Crystal record: Hf2Sn3Te10 (C2/m)

This crystal was modelled from Hf2Sn3Se10 (C2/m; itself made from SnSe2 by substitution) by replacing Se by Te.

We optimised the atoms and lattice with plane-wave r2SCAN+D3(BJ) in VASP, keeping the symmetry. For comparison we relaxed it with rev-vdW-DF2 (VASP).

Computing times, on virtual CPUs of a shared AMD EPYC server
Method | k-points | One run
r2SCAN+D3(BJ) (VASP) | 7×7×2 | not given
r2SCAN+D3(BJ) (GPAW) | 7×7×2 | 30 min on 8 CPUs
rev-vdW-DF2 (VASP) | 7×7×2 | not given
MS-PBEl (VASP) | 7×7×2 | not given
HSE06+D3(BJ) (VASP) | 4×4×1 | not given
One run is the wall time to compute the 15-atom cell from scratch, at fixed geometry with those k-points, plus any analysis of its bands, orbitals and charges, which differs between methods.

The density of states is a broadened average over interpolated bands, and can be 20% or more from the value at the Fermi level itself.

{"space_group": "C2/m (No. 12)", "abc_angstrom": [15.22, 3.976, 16.029], "angles": [90, 93.66, 90], "sites": [["Te", "4i", 0.7642, 0, 0.2139], ["Te", "4i", 0.0351, 0, 0.1892], ["Te", "4i", 0.1592, 0, 0.4168], ["Te", "4i", 0.4365, 0, 0.3786], ["Te", "4i", 0.3585, 0, 0.0209], ["Sn", "2a", 0, 0, 0], ["Sn", "4i", 0.2031, 0, 0.6006], ["Hf", "4i", 0.4005, 0, 0.1978]]}

Property | r2SCAN+D3(BJ) | rev-vdW-DF2
Formation energy (eV/atom) | −0.452 | −0.365
Volume per atom (Å³) | 32.27 | 31.31
Density of states within 0.4 eV of E_F (states/eV per atom) | 0.40 | 0.58

It has no band gap in r2SCAN+D3(BJ), and the states at the Fermi level are mainly Te p.